Relaxed structures: Mg4ZnO5

Films of Mg4ZnO5 with (100) faces were cut to different thicknesses. Each has the bulk's composition, and bare surfaces. Indices refer to the conventional cell of the ordered crystal (C2/m). On the cubic axes of the simpler crystal in which Mg and Zn aren't told apart, (100) is of the type {211}. The in-plane lattice was held at the bulk's, and all atoms relaxed.

The (100) surface of Mg4ZnO5 (C2/m), 4.3 Å film, relaxed in PBEsol (VASP):
10
Lattice="2.9885 0 0 0 7.3116 0 0 0 16.4799" pbc="T T F"
Mg 1.494 0.081 6.563
O 1.494 3.61 6.903
O 0 6.425 6.897
Mg 0 2.664 7.618
O 1.494 1.216 8.24
Zn 1.494 4.872 8.24
Mg 0 7.08 8.862
O 0 3.319 9.583
O 1.494 6.134 9.577
Mg 1.494 2.351 9.917

The (100) surface of Mg4ZnO5 (C2/m), 8.6 Å film, relaxed in PBEsol (VASP):
20
Lattice="2.9885 0 0 0 7.3116 0 0 0 20.7874" pbc="T T F"
O 1.494 3.343 6.543
Mg 1.494 7.117 6.776
O 0 6.123 7.31
Mg 0 2.511 7.395
Zn 1.494 4.66 7.951
O 1.494 1.12 8.196
O 0 3.605 9.141
Mg 0 7.254 9.155
Mg 1.494 2.444 10.032
O 1.494 6.102 9.986
O 0 1.202 10.801
Mg 0 4.86 10.756
Mg 1.494 0.051 11.632
O 1.494 3.699 11.647
O 0 6.184 12.592
Zn 0 2.645 12.837
Mg 1.494 4.794 13.393
O 1.494 1.181 13.477
Mg 0 0.187 14.011
O 0 3.961 14.245

The (100) surface of Mg4ZnO5 (C2/m), 12.9 Å film, relaxed in PBEsol (VASP):
30
Lattice="2.9885 0 0 0 7.3116 0 0 0 25.0948" pbc="T T F"
O 1.494 3.423 6.578
Mg 1.494 7.151 6.779
O 0 6.166 7.313
Mg 0 2.567 7.396
Zn 1.494 4.719 8.008
O 1.494 1.157 8.198
O 0 3.607 9.173
Mg 0 7.262 9.158
Mg 1.494 2.437 9.987
O 1.494 6.093 9.953
O 0 1.19 10.796
Mg 0 4.874 10.773
O 1.494 3.676 11.679
Mg 1.494 7.308 11.714
Zn 0 2.432 12.547
O 0 6.088 12.547
O 1.494 1.189 13.415
Mg 1.494 4.869 13.381
O 0 3.675 14.299
Mg 0 7.302 14.321
Mg 1.494 2.428 15.108
O 1.494 6.084 15.141
O 0 1.258 15.922
Mg 0 4.914 15.937
O 1.494 3.708 16.897
Zn 1.494 0.146 17.087
Mg 0 2.298 17.699
O 0 6.01 17.782
Mg 1.494 5.025 18.316
O 1.494 1.442 18.517

The (100) surface of Mg4ZnO5 (C2/m), 17.2 Å film, relaxed in PBEsol (VASP):
40
Lattice="2.9885 0 0 0 7.3116 0 0 0 29.4022" pbc="T T F"
O 1.494 3.422 6.576
Mg 1.494 7.154 6.778
O 0 6.168 7.31
Mg 0 2.567 7.396
Zn 1.494 4.72 8.005
O 1.494 1.158 8.2
O 0 3.608 9.17
Mg 0 7.263 9.156
O 1.494 6.093 9.949
Mg 1.494 2.439 9.986
O 0 1.191 10.8
Mg 0 4.874 10.772
O 1.494 3.674 11.676
Mg 1.494 7.305 11.708
O 0 6.087 12.538
Zn 0 2.439 12.551
O 1.494 1.182 13.43
Mg 1.494 4.859 13.388
O 0 3.668 14.29
Mg 0 7.292 14.286
Mg 1.494 2.445 15.116
O 1.494 6.069 15.112
O 0 1.243 15.972
Mg 0 4.878 16.014
O 1.494 3.65 16.864
Zn 1.494 7.298 16.852
Mg 0 2.432 17.695
O 0 6.063 17.727
O 1.494 1.235 18.602
Mg 1.494 4.863 18.63
Mg 0 7.298 19.416
O 0 3.644 19.453
Mg 1.494 2.474 20.246
O 1.494 6.129 20.232
O 0 1.268 21.203
Zn 0 5.017 21.397
Mg 1.494 7.17 22.007
O 1.494 3.569 22.092
Mg 0 2.583 22.625
O 0 6.315 22.827
